Relaxed structures from a DFT study of Ga on Ge's site in GeSe (Pnma)

They can include metastable forms and reference structures, such as a clean host or a free molecule. Learned potentials proposed many of the starting structures, and made any amorphous part.

A periodic cell (GaGe23Se24, charge -1), relaxed in r2SCAN+rVV10 with forces of up to 0.13 eV/Å left:
48
Lattice="0 -3.7969 -9.0978 0 -11.3908 0 -10.9665 0 -4.5489" pbc="T T T"
Ga -9.985 -14.201 -13.17
Ge -9.658 -10.413 -13.063
Ge -9.657 -6.595 -13.066
Se -9.339 -12.272 -11.41
Se -9.278 -8.499 -11.411
Se -9.339 -4.734 -11.414
Ge -6.876 -12.267 -10.878
Ge -6.865 -4.677 -10.901
Ge -6.785 -8.471 -10.815
Se -7.096 -6.57 -9.153
Se -7.137 -2.792 -9.196
Se -7.104 -10.384 -9.14
Se -3.685 -12.403 -9.038
Se -3.75 -8.596 -9.044
Se -3.669 -4.787 -9.014
Ge -9.578 -6.606 -8.657
Ge -9.593 -10.419 -8.648
Ge -9.6 -2.822 -8.639
Ge -4.109 -10.516 -7.379
Ge -4.11 -6.696 -7.373
Ge -4.114 -2.902 -7.375
Se -9.309 -12.328 -6.958
Se -9.294 -8.5 -6.959
Se -9.301 -4.711 -6.948
Se -1.656 -10.463 -6.71
Se -1.659 -6.673 -6.692
Se -1.668 -2.888 -6.661
Ge -6.846 -12.242 -6.254
Ge -6.847 -8.517 -6.259
Ge -6.847 -4.683 -6.285
Ge -1.356 -12.361 -5.018
Ge -1.371 -8.569 -5.018
Ge -1.379 -4.792 -4.948
Se -7.341 -10.39 -4.637
Se -7.203 -6.587 -4.613
Se -7.201 -2.8 -4.61
Se -3.839 -12.382 -4.475
Se -3.85 -8.618 -4.47
Se -3.874 -4.81 -4.499
Ge -4.153 -10.513 -2.77
Ge -4.172 -6.714 -2.795
Ge -4.163 -2.912 -2.802
Se -1.667 -6.678 -2.254
Se -1.671 -2.893 -2.25
Se -1.628 -10.471 -2.232
Ge -1.167 -8.613 -0.558
Ge -1.289 -4.779 -0.585
Ge -1.145 -0.928 -0.552

A periodic cell (GaGe23Se24, charge +1), relaxed in r2SCAN+rVV10 with forces of up to 0.17 eV/Å left:
48
Lattice="0 -3.7969 -9.0978 0 -11.3908 0 -10.9665 0 -4.5489" pbc="T T T"
Ga -8.877 -14.206 -12.695
Se -9.294 -12.244 -11.502
Se -9.277 -8.509 -11.546
Se -9.33 -4.768 -11.489
Ge -6.828 -8.492 -10.806
Ge -6.758 -12.237 -10.716
Ge -6.738 -4.737 -10.677
Ge -1.396 -12.357 -9.571
Ge -1.379 -8.547 -9.585
Ge -1.432 -4.774 -9.555
Se -3.88 -12.374 -9.056
Se -7.262 -10.355 -9.097
Se -3.85 -8.59 -9.057
Se -7.23 -6.634 -9.094
Se -3.915 -4.805 -9.053
Se -7.275 -2.789 -9.108
Ge -9.759 -10.425 -8.516
Ge -9.759 -6.648 -8.505
Ge -9.787 -2.818 -8.483
Ge -4.156 -10.483 -7.365
Ge -4.19 -6.723 -7.363
Ge -4.198 -2.892 -7.365
Se -9.335 -12.29 -6.818
Se -1.675 -10.468 -6.787
Se -9.381 -8.551 -6.806
Se -1.701 -6.661 -6.783
Se -9.336 -4.735 -6.849
Se -1.711 -2.875 -6.802
Ge -6.812 -12.39 -6.473
Ge -6.834 -8.384 -6.47
Ge -6.801 -4.685 -6.352
Ge -1.337 -12.375 -5.122
Ge -1.305 -8.561 -5.122
Ge -1.364 -4.752 -5.116
Se -6.913 -10.389 -4.842
Se -7.092 -6.606 -4.673
Se -7.106 -2.788 -4.675
Se -3.781 -12.392 -4.503
Se -3.749 -8.589 -4.48
Se -3.812 -4.797 -4.5
Ge -9.558 -6.575 -4.177
Ge -9.58 -2.85 -4.165
Ge -4.125 -10.501 -2.825
Ge -4.124 -6.704 -2.82
Ge -4.162 -2.906 -2.839
Se -1.686 -10.477 -2.16
Se -1.67 -6.666 -2.164
Se -1.702 -2.859 -2.167

A periodic cell (GaGe23Se24, net moment 1 μB), relaxed in r2SCAN+rVV10:
48
Lattice="0 -3.7969 -9.0978 0 -11.3908 0 -10.9665 0 -4.5489" pbc="T T T"
Ga -9.743 -14.202 -13.008
Se -9.324 -8.508 -11.473
Se -9.371 -12.263 -11.441
Se -9.366 -4.75 -11.442
Ge -6.867 -12.28 -10.897
Ge -6.833 -8.467 -10.878
Ge -6.851 -4.678 -10.891
Ge -1.27 -12.432 -9.615
Ge -1.295 -8.58 -9.575
Se -7.146 -10.38 -9.199
Se -7.129 -6.581 -9.185
Se -7.157 -2.792 -9.209
Se -3.753 -12.415 -9.019
Se -3.777 -8.594 -9.032
Se -3.709 -4.793 -9.034
Ge -9.61 -10.4 -8.613
Ge -9.608 -6.609 -8.612
Ge -9.62 -2.823 -8.615
Ge -4.15 -10.507 -7.366
Ge -4.136 -6.698 -7.369
Ge -4.151 -2.925 -7.361
Se -9.281 -12.317 -6.952
Se -9.294 -8.499 -6.921
Se -9.28 -4.711 -6.932
Se -1.687 -10.476 -6.73
Se -1.676 -6.667 -6.739
Se -1.687 -2.873 -6.696
Ge -6.829 -12.262 -6.297
Ge -6.834 -8.482 -6.299
Ge -6.821 -4.678 -6.295
Ge -1.355 -8.571 -5.062
Ge -1.36 -12.354 -5.036
Ge -1.331 -4.782 -5.037
Se -7.321 -10.383 -4.669
Se -7.177 -6.59 -4.624
Se -7.185 -2.781 -4.627
Se -3.833 -12.409 -4.463
Se -3.831 -8.591 -4.475
Se -3.788 -4.81 -4.418
Ge -9.646 -6.607 -4.053
Ge -9.658 -2.813 -4.051
Ge -4.179 -10.509 -2.805
Ge -4.113 -6.729 -2.752
Ge -4.089 -2.908 -2.741
Se -1.67 -10.471 -2.232
Se -1.615 -6.696 -2.16
Se -1.59 -2.87 -2.166
Ge -1.225 -0.915 -0.532

A periodic cell (GaGe23Se24, charge +1), relaxed in r2SCAN+rVV10 with forces of up to 0.16 eV/Å left:
48
Lattice="0 -3.7969 -9.0978 0 -11.3908 0 -10.9665 0 -4.5489" pbc="T T T"
Ga -8.986 -14.216 -12.656
Se -9.306 -8.516 -11.474
Se -9.345 -12.233 -11.447
Se -9.361 -4.796 -11.431
Ge -6.828 -8.494 -10.821
Ge -6.744 -12.265 -10.722
Ge -6.683 -4.726 -10.675
Ge -1.371 -12.398 -9.596
Ge -1.365 -8.591 -9.589
Ge -1.399 -4.799 -9.597
Se -7.23 -10.379 -9.121
Se -7.185 -6.628 -9.106
Se -7.207 -2.8 -9.094
Se -3.846 -12.419 -9.028
Se -3.832 -8.635 -9.025
Se -3.886 -4.825 -9.048
Ge -9.721 -10.419 -8.515
Ge -9.704 -6.644 -8.531
Ge -9.718 -2.834 -8.534
Ge -4.156 -6.743 -7.361
Ge -4.142 -10.535 -7.337
Ge -4.16 -2.938 -7.343
Se -9.337 -4.739 -6.882
Se -9.334 -12.31 -6.846
Se -9.369 -8.537 -6.828
Se -1.687 -2.913 -6.763
Se -1.665 -10.504 -6.742
Se -1.681 -6.694 -6.745
Ge -6.841 -12.396 -6.396
Ge -6.845 -8.388 -6.371
Ge -6.836 -4.689 -6.301
Ge -1.34 -12.415 -5.076
Ge -1.343 -8.595 -5.07
Ge -1.349 -4.791 -5.075
Se -6.974 -10.405 -4.778
Se -7.16 -6.586 -4.613
Se -7.192 -2.808 -4.625
Se -3.811 -12.428 -4.489
Se -3.813 -8.616 -4.481
Se -3.815 -4.828 -4.471
Ge -9.645 -6.575 -4.11
Ge -9.673 -2.867 -4.098
Ge -4.131 -10.532 -2.816
Ge -4.148 -6.736 -2.799
Ge -4.151 -2.936 -2.807
Se -1.674 -10.507 -2.193
Se -1.681 -6.7 -2.171
Se -1.682 -2.905 -2.177

A periodic cell (GaGe23Se24, net moment 1 μB), relaxed in r2SCAN+rVV10 with forces of up to 0.15 eV/Å left:
48
Lattice="0 -3.7969 -9.0978 0 -11.3908 0 -10.9665 0 -4.5489" pbc="T T T"
Ga -9.769 -14.209 -13.043
Se -9.38 -12.257 -11.459
Se -9.304 -8.502 -11.478
Se -9.375 -4.758 -11.455
Ge -6.883 -12.289 -10.908
Ge -6.812 -8.475 -10.872
Ge -6.875 -4.666 -10.924
Ge -1.309 -8.539 -9.638
Se -7.154 -10.395 -9.207
Se -7.131 -6.566 -9.213
Se -7.18 -2.796 -9.223
Se -3.782 -8.567 -9.057
Se -3.702 -4.766 -9.052
Se -3.732 -12.384 -9.043
Ge -9.629 -10.404 -8.648
Ge -9.609 -6.609 -8.648
Ge -9.649 -2.827 -8.63
Ge -4.128 -10.485 -7.384
Ge -4.125 -6.668 -7.388
Ge -4.133 -2.897 -7.381
Se -9.301 -12.31 -6.974
Se -9.308 -8.499 -6.957
Se -9.292 -4.718 -6.955
Se -1.673 -10.445 -6.739
Se -1.672 -6.653 -6.732
Se -1.679 -2.853 -6.706
Ge -6.843 -12.254 -6.315
Ge -6.847 -8.477 -6.322
Ge -6.829 -4.671 -6.298
Ge -1.356 -12.333 -5.049
Ge -1.37 -8.547 -5.049
Ge -1.353 -4.76 -5.033
Se -7.33 -10.377 -4.701
Se -7.194 -6.591 -4.636
Se -7.209 -2.771 -4.638
Se -3.836 -12.367 -4.497
Se -3.85 -8.577 -4.496
Se -3.826 -4.777 -4.465
Ge -9.663 -6.601 -4.051
Ge -9.679 -2.822 -4.05
Ge -4.167 -10.481 -2.809
Ge -4.157 -6.697 -2.796
Ge -4.134 -2.871 -2.796
Se -1.664 -10.435 -2.265
Se -1.655 -6.652 -2.215
Se -1.632 -2.839 -2.216
Ge -1.257 -8.578 -0.564
Ge -1.224 -0.888 -0.573

A periodic cell (GaGe47Se48, charge -1), relaxed in r2SCAN+rVV10:
96
Lattice="-10.9665 0 9.0978 10.9665 0 9.0978 0 11.3908 9.0978" pbc="T T T"
Se -1.649 0.96 2.331
Ge -1.344 2.859 4.018
Se 3.859 0.955 4.498
Ge 1.373 0.957 5.053
Ge 1.388 4.762 5.05
Ge -4.132 0.961 6.296
Se 1.637 2.861 6.761
Se 1.637 6.662 6.785
Se -1.627 0.958 6.866
Se -1.623 4.76 6.861
Ge 4.131 2.865 7.342
Ge -1.352 2.861 8.56
Ge -1.337 6.664 8.553
Se 3.862 0.957 9.038
Se 3.868 4.758 9.049
Se -7.143 0.956 9.084
Se 7.149 2.841 9.131
Se -3.852 2.868 9.123
Se -3.842 6.668 9.133
Ga -9.86 0.957 9.558
Ge 1.366 0.959 9.617
Ge 1.374 4.749 9.628
Ge 1.362 8.565 9.698
Ge -4.184 0.957 10.8
Ge 6.82 0.958 10.827
Ge 6.846 4.739 10.82
Ge -4.13 4.765 10.829
Ge -4.12 8.574 10.827
Se 1.635 2.848 11.324
Se 1.642 6.618 11.348
Se -1.657 0.958 11.388
Se -9.377 2.891 11.393
Se -1.624 4.753 11.4
Se -1.625 8.554 11.411
Se 1.586 10.415 11.395
Ge -6.91 2.867 11.886
Ge 4.138 2.85 11.91
Ge 4.143 6.639 11.916
Ge -6.823 6.663 11.913
Ge 4.053 10.434 11.886
Ge -1.348 2.847 13.09
Ge -1.346 6.649 13.109
Ge -1.346 10.449 13.116
Se 3.862 0.956 13.609
Se 3.872 4.742 13.61
Se -7.08 4.778 13.624
Se 3.883 8.524 13.627
Se -7.095 8.561 13.607
Se -3.841 2.856 13.684
Se 7.117 2.861 13.695
Se -3.845 6.657 13.682
Se 7.123 6.652 13.682
Se -3.85 10.45 13.697
Ge 1.36 0.957 14.202
Ge 1.373 4.736 14.199
Ge 1.383 8.54 14.156
Ge -4.105 0.958 15.385
Ge -4.102 4.753 15.387
Ge 6.838 4.759 15.391
Ge -4.133 8.549 15.389
Ge 6.864 8.556 15.385
Se -1.6 0.96 15.947
Se 1.645 2.852 15.893
Se -1.603 4.756 15.942
Se 1.638 6.642 15.89
Se 9.361 8.552 15.946
Se 1.639 10.446 15.861
Se -1.626 8.549 15.956
Ge 4.133 10.441 16.438
Ge 4.157 2.817 16.514
Ge 4.126 6.625 16.468
Ge -6.845 6.683 16.465
Ge -6.808 10.488 16.513
Ge -1.336 6.644 17.647
Ge -1.276 2.831 17.654
Ge -1.352 10.447 17.659
Ge 9.692 10.479 17.653
Se 3.867 8.55 18.148
Se 3.864 4.742 18.192
Se -3.842 6.645 18.227
Se -7.105 8.562 18.19
Se -3.852 10.438 18.219
Se 7.149 10.467 18.23
Ge 1.371 8.556 18.728
Ge 1.363 4.74 18.793
Ge -4.133 8.541 19.926
Se 1.641 6.685 20.445
Se 1.635 10.46 20.422
Se -1.627 4.753 20.508
Se -1.627 8.552 20.498
Ge 4.138 10.454 21.006
Ge -1.343 6.656 22.206
Ge -1.349 10.457 22.189
Se -3.843 10.452 22.78
Ge 1.371 8.568 23.29
Se 1.646 10.452 24.988

A periodic cell (GaGe23Se24, charge +1), relaxed in r2SCAN+rVV10 with forces of up to 0.10 eV/Å left:
48
Lattice="0 -3.7969 -9.0978 0 -11.3908 0 -10.9665 0 -4.5489" pbc="T T T"
Ga -8.934 -14.22 -12.679
Se -9.381 -12.243 -11.509
Se -9.324 -8.539 -11.53
Se -9.422 -4.796 -11.498
Ge -6.829 -12.265 -10.766
Ge -6.86 -8.5 -10.842
Ge -6.837 -4.747 -10.751
Ge -1.377 -12.416 -9.597
Ge -1.386 -8.613 -9.589
Ge -1.398 -4.818 -9.58
Se -7.302 -2.806 -9.151
Se -7.268 -10.383 -9.142
Se -7.253 -6.621 -9.148
Se -3.85 -12.437 -9.032
Se -3.855 -8.651 -9.03
Se -3.87 -4.847 -9.037
Ge -9.738 -10.424 -8.503
Ge -9.758 -6.631 -8.52
Ge -9.788 -2.814 -8.481
Ge -4.167 -6.762 -7.353
Ge -4.151 -10.555 -7.343
Ge -4.164 -2.958 -7.347
Se -9.328 -4.734 -6.859
Se -9.324 -12.297 -6.801
Se -1.667 -10.518 -6.764
Se -9.362 -8.537 -6.823
Se -1.683 -6.713 -6.76
Se -1.688 -2.921 -6.767
Ge -6.81 -12.396 -6.412
Ge -6.826 -8.387 -6.395
Ge -6.806 -4.682 -6.311
Ge -1.34 -12.421 -5.086
Ge -1.322 -8.618 -5.089
Ge -1.353 -4.811 -5.089
Se -6.927 -10.408 -4.791
Se -7.121 -6.599 -4.628
Se -7.153 -2.803 -4.625
Se -3.797 -12.44 -4.482
Se -3.778 -8.634 -4.477
Se -3.806 -4.834 -4.476
Ge -9.617 -6.577 -4.19
Ge -9.646 -2.899 -4.171
Ge -4.132 -10.543 -2.806
Ge -4.139 -6.746 -2.81
Ge -4.145 -2.944 -2.807
Se -1.674 -10.52 -2.191
Se -1.675 -6.717 -2.18
Se -1.678 -2.919 -2.17

A periodic cell (GaGe47Se48, charge +1), relaxed in r2SCAN+rVV10:
96
Lattice="-10.9665 0 9.0978 10.9665 0 9.0978 0 11.3908 9.0978" pbc="T T T"
Se -1.62 0.978 2.305
Ge -1.377 2.872 4.008
Se 3.855 0.976 4.538
Ge 1.331 0.973 5.121
Ge 1.315 4.763 5.135
Ge -4.108 0.974 6.286
Se -1.607 0.976 6.847
Se 1.617 2.863 6.819
Se -1.613 4.778 6.847
Se 1.616 6.661 6.821
Ge 4.133 2.858 7.387
Ge -1.336 2.88 8.549
Ge -1.362 6.677 8.555
Se -6.919 0.983 8.889
Se 3.858 0.973 9.093
Se -3.838 2.876 9.128
Se 7.096 2.872 9.13
Se 3.86 4.757 9.083
Se -3.865 6.668 9.125
Ge 1.381 8.51 9.533
Ge 1.347 4.752 9.645
Ge 1.347 0.97 9.659
Ga -8.918 0.973 10.116
Ge -4.075 0.976 10.834
Ge 6.842 0.975 10.844
Ge -4.111 4.771 10.828
Ge 6.834 4.769 10.833
Ge -4.129 8.566 10.834
Se -9.372 2.938 11.321
Se 1.615 6.688 11.314
Se 1.593 10.395 11.312
Se -1.592 0.977 11.411
Se 1.617 2.87 11.362
Se -1.615 4.778 11.404
Se -1.625 8.575 11.399
Ge 4.122 2.879 11.927
Ge -6.849 6.672 11.922
Ge 4.116 6.673 11.917
Ge -6.758 2.914 11.991
Ge 4.211 10.429 11.99
Ge -1.369 2.884 13.113
Ge -1.362 6.681 13.103
Ge -1.378 10.472 13.106
Se 3.857 0.976 13.638
Se -7.129 4.784 13.649
Se 3.827 4.783 13.625
Se -7.143 8.559 13.631
Se 3.842 8.558 13.648
Se -3.886 2.875 13.664
Se 7.095 2.874 13.678
Se -3.868 6.669 13.679
Se 7.098 6.665 13.674
Se -3.873 10.467 13.678
Ge 1.354 0.972 14.191
Ge 1.309 4.772 14.214
Ge 1.319 8.574 14.231
Ge -4.151 0.972 15.373
Ge -4.133 4.771 15.381
Ge 6.849 4.771 15.381
Ge -4.117 8.565 15.381
Ge 6.834 8.56 15.379
Se -1.649 0.976 15.942
Se 1.622 2.86 15.919
Se 1.615 6.676 15.915
Se -1.613 8.566 15.949
Se 1.617 10.475 15.916
Se -1.626 4.762 15.951
Se 9.342 8.579 15.951
Ge 4.134 2.989 16.335
Ge -6.83 10.364 16.335
Ge -6.821 6.627 16.459
Ge 4.142 6.714 16.456
Ge 4.134 10.481 16.482
Ge -1.379 2.871 17.659
Ge -1.362 6.666 17.655
Ge -1.337 10.466 17.653
Ge 9.582 10.473 17.661
Se 3.885 4.785 18.134
Se -7.077 8.56 18.132
Se -3.866 6.67 18.223
Se 3.862 8.582 18.179
Se -3.839 10.466 18.224
Se 7.09 10.467 18.231
Ge 1.378 4.826 18.639
Ge 1.35 8.582 18.741
Ge -4.113 8.57 19.923
Se 1.616 6.653 20.414
Se -1.626 4.769 20.499
Se -1.617 8.565 20.499
Se 1.618 10.463 20.461
Ge 4.123 10.463 21.029
Ge -1.363 6.667 22.202
Ge -1.368 10.461 22.209
Se -3.885 10.461 22.764
Ge 1.306 8.565 23.319
Se 1.624 10.482 25.023

A periodic cell (GaGe47Se48, net moment 1 μB), relaxed in r2SCAN+rVV10:
96
Lattice="-10.9665 0 9.0978 10.9665 0 9.0978 0 11.3908 9.0978" pbc="T T T"
Se -1.639 0.957 2.324
Ge -1.378 2.858 4.018
Se 3.84 0.953 4.493
Ge 1.338 0.953 5.077
Ge 1.34 4.756 5.084
Ge -4.139 0.953 6.285
Se -1.633 0.956 6.85
Se 1.611 2.85 6.781
Se -1.631 4.76 6.849
Se 1.613 6.654 6.791
Ge 4.118 2.853 7.347
Ge -1.368 2.858 8.553
Ge -1.361 6.658 8.553
Se -7.111 0.958 9.013
Se 3.863 0.954 9.05
Se 7.128 2.841 9.127
Se -3.874 2.858 9.118
Se 3.857 4.748 9.054
Se -3.87 6.656 9.114
Ge 1.359 0.952 9.615
Ge 1.35 4.742 9.618
Ge 1.347 8.538 9.615
Ga -9.523 0.959 9.744
Ge -4.131 0.956 10.823
Ge 6.829 0.954 10.831
Ge 6.831 4.741 10.819
Ge -4.137 4.759 10.82
Ge -4.134 8.555 10.821
Se 1.615 2.848 11.324
Se -9.394 2.888 11.344
Se 1.608 6.644 11.318
Se 1.57 10.413 11.337
Se -1.626 0.955 11.384
Se -1.631 4.756 11.388
Se -1.636 8.553 11.403
Ge -6.877 2.863 11.896
Ge 4.12 2.857 11.9
Ge -6.854 6.652 11.904
Ge 4.112 6.652 11.898
Ge 4.087 10.44 11.889
Ge -1.364 2.855 13.088
Ge -1.361 6.651 13.097
Ge -1.378 10.446 13.118
Se 3.857 0.956 13.605
Se -7.118 4.757 13.612
Se 3.847 4.754 13.602
Se -7.121 8.548 13.607
Se 3.847 8.547 13.606
Se -3.87 2.853 13.658
Se 7.087 2.857 13.68
Se -3.864 6.641 13.68
Se 7.099 6.658 13.675
Se -3.88 10.44 13.682
Ge 1.354 0.953 14.17
Ge 1.339 4.742 14.179
Ge 1.34 8.542 14.178
Ge -4.141 0.953 15.359
Ge -4.116 4.738 15.382
Ge 6.83 4.76 15.38
Ge -4.134 8.536 15.383
Ge 6.846 8.559 15.377
Se -1.632 0.953 15.925
Se 1.623 2.844 15.88
Se -1.609 4.738 15.947
Se 1.611 6.644 15.882
Se 9.354 8.56 15.945
Se 1.612 10.446 15.877
Se -1.628 8.545 15.95
Ge 4.129 2.868 16.439
Ge 4.114 6.649 16.445
Ge -6.849 6.652 16.45
Ge -6.834 10.438 16.439
Ge 4.118 10.446 16.441
Ge -1.326 2.826 17.643
Ge 9.632 10.469 17.645
Ge -1.359 6.643 17.651
Ge -1.371 10.446 17.655
Se 3.858 8.55 18.149
Se 3.853 4.752 18.155
Se -3.868 6.64 18.211
Se -7.111 8.551 18.157
Se -3.877 10.444 18.214
Se 7.121 10.454 18.224
Ge 1.345 4.763 18.717
Ge 1.352 8.556 18.718
Ge -4.14 8.54 19.913
Se 1.609 6.656 20.42
Se 1.619 10.448 20.423
Se -1.638 4.75 20.499
Se -1.633 8.546 20.481
Ge 4.123 10.444 21.001
Ge -1.364 6.654 22.192
Ge -1.365 10.444 22.184
Se -3.871 10.446 22.754
Ge 1.337 8.556 23.286
Se 1.626 10.458 24.985

A periodic cell (GaGe23Se24, charge +1), relaxed in HSE06:
48
Lattice="0 -3.7969 -9.0978 0 -11.3908 0 -10.9665 0 -4.5489" pbc="T T T"
Ga -8.871 -14.201 -12.645
Se -9.298 -12.209 -11.477
Se -9.28 -8.501 -11.545
Se -9.331 -4.79 -11.463
Ge -6.838 -8.485 -10.806
Ge -6.766 -12.231 -10.71
Ge -6.749 -4.738 -10.677
Ge -1.402 -12.364 -9.588
Ge -1.382 -8.557 -9.597
Ge -1.432 -4.781 -9.577
Se -3.874 -12.377 -9.056
Se -7.255 -10.351 -9.096
Se -3.843 -8.597 -9.056
Se -7.22 -6.627 -9.091
Se -3.905 -4.805 -9.059
Se -7.262 -2.789 -9.11
Ge -9.739 -10.416 -8.51
Ge -9.737 -6.634 -8.504
Ge -9.759 -2.817 -8.484
Ge -4.152 -10.49 -7.364
Ge -4.174 -6.72 -7.375
Ge -4.184 -2.898 -7.372
Se -9.324 -4.727 -6.85
Se -9.322 -12.294 -6.832
Se -1.681 -10.475 -6.786
Se -9.376 -8.534 -6.819
Se -1.702 -6.665 -6.786
Se -1.718 -2.881 -6.794
Ge -6.818 -12.391 -6.455
Ge -6.845 -8.374 -6.445
Ge -6.808 -4.682 -6.341
Ge -1.349 -12.38 -5.121
Ge -1.319 -8.566 -5.128
Ge -1.367 -4.762 -5.117
Se -6.925 -10.388 -4.841
Se -7.112 -6.592 -4.664
Se -7.127 -2.791 -4.668
Se -3.791 -12.396 -4.51
Se -3.759 -8.591 -4.492
Se -3.812 -4.804 -4.504
Ge -9.579 -6.564 -4.175
Ge -9.599 -2.85 -4.165
Ge -4.119 -10.503 -2.836
Ge -4.118 -6.708 -2.826
Ge -4.146 -2.911 -2.844
Se -1.686 -10.482 -2.179
Se -1.67 -6.674 -2.176
Se -1.696 -2.868 -2.179

A periodic cell (GaGe23Se24, net moment 1 μB), relaxed in HSE06:
48
Lattice="0 -3.7969 -9.0978 0 -11.3908 0 -10.9665 0 -4.5489" pbc="T T T"
Ga -9.671 -14.197 -12.997
Se -9.303 -8.507 -11.456
Se -9.365 -12.247 -11.417
Se -9.361 -4.761 -11.427
Ge -6.877 -12.274 -10.875
Ge -6.821 -8.477 -10.859
Ge -6.868 -4.687 -10.877
Ge -1.314 -8.571 -9.609
Se -7.158 -10.382 -9.181
Se -7.132 -6.587 -9.179
Se -7.182 -2.797 -9.204
Se -3.751 -12.408 -9.032
Se -3.781 -8.594 -9.046
Se -3.73 -4.794 -9.047
Ge -9.62 -10.404 -8.611
Ge -9.607 -6.609 -8.611
Ge -9.637 -2.821 -8.597
Ge -4.135 -10.51 -7.378
Ge -4.124 -6.695 -7.38
Ge -4.138 -2.923 -7.375
Se -9.294 -12.308 -6.935
Se -9.301 -8.502 -6.923
Se -9.282 -4.717 -6.922
Se -1.681 -10.479 -6.735
Se -1.671 -6.68 -6.732
Se -1.686 -2.884 -6.709
Ge -6.835 -12.269 -6.295
Ge -6.842 -8.477 -6.299
Ge -6.826 -4.68 -6.276
Ge -1.358 -8.579 -5.055
Ge -1.354 -12.367 -5.046
Ge -1.34 -4.785 -5.041
Se -7.257 -10.385 -4.67
Se -7.182 -6.595 -4.613
Se -7.197 -2.778 -4.617
Se -3.814 -12.398 -4.469
Se -3.82 -8.591 -4.475
Se -3.795 -4.808 -4.436
Ge -9.642 -6.604 -4.032
Ge -9.655 -2.826 -4.032
Ge -4.145 -10.502 -2.8
Ge -4.118 -6.719 -2.769
Ge -4.095 -2.908 -2.768
Se -1.661 -10.464 -2.233
Se -1.637 -6.682 -2.19
Se -1.616 -2.87 -2.191
Ge -1.283 -8.604 -0.533
Ge -1.261 -0.933 -0.544

A periodic cell (GaGe23Se24, charge -1), relaxed in HSE06:
48
Lattice="0 -3.7969 -9.0978 0 -11.3908 0 -10.9665 0 -4.5489" pbc="T T T"
Ga -9.957 -14.214 -13.172
Ge -9.64 -10.416 -13.048
Ge -9.64 -6.603 -13.046
Se -9.346 -12.27 -11.391
Se -9.264 -8.506 -11.4
Se -9.332 -4.742 -11.396
Ge -6.892 -12.266 -10.865
Ge -6.876 -4.687 -10.886
Ge -6.793 -8.481 -10.803
Se -7.15 -2.799 -9.196
Se -3.697 -12.406 -9.051
Se -7.116 -10.392 -9.132
Se -3.76 -8.602 -9.053
Se -7.093 -6.579 -9.148
Se -3.684 -4.789 -9.028
Ge -9.571 -6.603 -8.651
Ge -9.597 -10.407 -8.639
Ge -9.611 -2.816 -8.634
Ge -4.109 -10.525 -7.391
Ge -4.107 -6.697 -7.382
Ge -4.106 -2.902 -7.388
Se -9.313 -12.312 -6.958
Se -9.297 -8.492 -6.952
Se -9.294 -4.707 -6.949
Se -1.661 -10.477 -6.717
Se -1.663 -6.679 -6.691
Se -1.668 -2.905 -6.666
Ge -6.849 -4.679 -6.273
Ge -6.856 -12.232 -6.246
Ge -6.849 -8.519 -6.25
Ge -1.345 -12.371 -5.028
Ge -1.367 -8.578 -5.024
Ge -1.385 -4.797 -4.96
Se -7.312 -10.386 -4.62
Se -7.191 -6.586 -4.603
Se -7.193 -2.787 -4.599
Se -3.821 -12.379 -4.479
Se -3.839 -8.61 -4.474
Se -3.874 -4.803 -4.497
Ge -4.143 -10.506 -2.78
Ge -4.161 -6.71 -2.807
Ge -4.147 -2.907 -2.812
Se -1.675 -6.667 -2.269
Se -1.667 -2.881 -2.257
Se -1.627 -10.462 -2.234
Ge -1.198 -8.584 -0.574
Ge -1.3 -4.775 -0.601
Ge -1.188 -0.943 -0.574

A periodic cell (GaGe23Se24, charge +1), relaxed in DD-RSH-CAM:
48
Lattice="0 -3.7969 -9.0978 0 -11.3908 0 -10.9665 0 -4.5489" pbc="T T T"
Ga -8.895 -14.201 -12.671
Se -9.298 -12.207 -11.474
Se -9.281 -8.501 -11.543
Se -9.333 -4.793 -11.462
Ge -6.829 -8.484 -10.805
Ge -6.756 -12.232 -10.71
Ge -6.738 -4.735 -10.676
Ge -1.392 -12.363 -9.586
Ge -1.371 -8.556 -9.594
Ge -1.423 -4.782 -9.573
Se -3.873 -12.377 -9.06
Se -7.259 -10.349 -9.092
Se -3.843 -8.598 -9.06
Se -7.222 -6.627 -9.087
Se -3.905 -4.806 -9.062
Se -7.267 -2.787 -9.105
Ge -9.754 -10.417 -8.509
Ge -9.75 -6.636 -8.5
Ge -9.774 -2.815 -8.48
Ge -4.161 -10.492 -7.363
Ge -4.185 -6.722 -7.374
Ge -4.194 -2.899 -7.372
Se -9.322 -12.291 -6.823
Se -1.678 -10.474 -6.789
Se -9.379 -8.538 -6.811
Se -1.701 -6.665 -6.79
Se -9.326 -4.728 -6.845
Se -1.717 -2.881 -6.799
Ge -6.806 -12.387 -6.459
Ge -6.835 -8.375 -6.449
Ge -6.797 -4.681 -6.342
Ge -1.336 -12.381 -5.121
Ge -1.305 -8.566 -5.128
Ge -1.355 -4.761 -5.118
Se -6.913 -10.386 -4.839
Se -7.11 -6.593 -4.662
Se -7.127 -2.788 -4.667
Se -3.788 -12.398 -4.513
Se -3.755 -8.593 -4.493
Se -3.81 -4.805 -4.507
Ge -9.586 -6.566 -4.176
Ge -9.609 -2.849 -4.166
Ge -4.129 -10.505 -2.835
Ge -4.128 -6.71 -2.826
Ge -4.157 -2.912 -2.844
Se -1.685 -10.482 -2.179
Se -1.67 -6.673 -2.177
Se -1.696 -2.868 -2.18
